Crystal record: Ti2Ge3 (C2/m)

Ti2Ge3 was modelled from Ta2Al3 (C2/m) by replacing Al by Ge, then replacing Ta by Ti.

Structure relaxed by r2SCAN in the program VASP. Relaxed separately: PBEsol (GPAW) and the machine-learned potential PET-OMat-S.

Computing times, on virtual CPUs of a shared Intel Xeon server
Method | k-points | One run
r2SCAN (VASP) | 11×11×8 | not given
r2SCAN (GPAW) | 11×11×8 | 3.8 min on 8 CPUs
PBEsol (GPAW) | 11×11×8 | 4.7 min on 2 CPUs
PET-OMat-S | n/a | under 1 s on 1 CPU
One run is the wall time to compute the 5-atom cell from scratch, at fixed geometry with those k-points, plus any analysis of its bands, orbitals and charges, which differs between methods.

The density of states is a broadened average over interpolated bands, and can be 20% or more from the value at the Fermi level itself.

Monoclinic, C2/m (No. 12), with a = 9.308 Å, b = 3.696 Å, c = 6.226 Å, β = 130.9°
Ge 2a (0, 0, 0), 4i (0.182, 0, 0.747)
Ti 4i (0.573, 0, 0.344)

Property | Method and value
Formation energy (eV/atom) | r2SCAN gives −0.390, PBEsol gives −0.492, PET-OMat-S gives −0.414
Volume per atom (Å³) | r2SCAN gives 16.18, PBEsol gives 15.76, PET-OMat-S gives 16.44
Bulk modulus (GPa) | PET-OMat-S gives 100
Density of states at E_F (states/eV per atom) | r2SCAN gives 0.40, PBEsol gives 0.44

It has no band gap in r2SCAN, and the states at the Fermi level are mainly Ti d.

At 0 K, PET-OMat-S finds no imaginary vibration in a supercell of 40 atoms.